Relaxed structures: MgZnSSe

Biaxial strain was applied to MgZnSSe in the (0001) plane. Positive strain is tensile. Indices refer to the conventional cell of the ordered crystal (P3m1). The atoms and the rest of the lattice relaxed, so that the only stress is the imposed one.

MgZnSSe (P3m1), +1% biaxial strain in the (0001) plane, relaxed in PBE (VASP):
{"group": "P3m1", "cell": {"a": 4.073, "c": 6.595}, "sites": [["Mg", "1b", "1/3", "2/3", 0.0101], ["S", "1b", "1/3", "2/3", 0.3847], ["Se", "1c", "2/3", "1/3", 0.8657], ["Zn", "1c", "2/3", "1/3", 0.4895]]}

MgZnSSe (P3m1), +2% biaxial strain in the (0001) plane, relaxed in PBE (VASP):
{"group": "P3m1", "cell": {"a": 4.114, "c": 6.55}, "sites": [["Mg", "1b", "1/3", "2/3", 0.0083], ["S", "1b", "1/3", "2/3", 0.3856], ["Se", "1c", "2/3", "1/3", 0.8675], ["Zn", "1c", "2/3", "1/3", 0.4885]]}
